Relaxed structures: MnPt5Ni6

In MnPt5Ni6, every Pt atom was replaced by Fe or Pd. Each began in the structure of MnPt5Ni6, and the atoms and the lattice relaxed within its symmetry.

MnPt5Ni6 (P4/mmm), spin-polarized, relaxed in PBEsol (VASP):
{"group": "P4/mmm", "cell": {"a": 2.677, "c": 21.15}, "sites": [["Mn", "1a", 0, 0, 0], ["Ni", "2h", 0.5, 0.5, 0.0762], ["Ni", "2h", 0.5, 0.5, 0.2464], ["Ni", "2h", 0.5, 0.5, 0.4154], ["Pt", "1b", 0, 0, 0.5], ["Pt", "2g", 0, 0, 0.1622], ["Pt", "2g", 0, 0, 0.3307]]}

MnFe5Ni6 (P4/mmm), held on the lattice of MnPt5Ni6, spin-polarized, relaxed in PBEsol (VASP):
{"group": "P4/mmm", "cell": {"a": 2.677, "c": 21.15}, "sites": [["Fe", "1b", 0, 0, 0.5], ["Fe", "2g", 0, 0, 0.1676], ["Fe", "2g", 0, 0, 0.3337], ["Mn", "1a", 0, 0, 0], ["Ni", "2h", 0.5, 0.5, 0.0857], ["Ni", "2h", 0.5, 0.5, 0.2503], ["Ni", "2h", 0.5, 0.5, 0.4169]]}
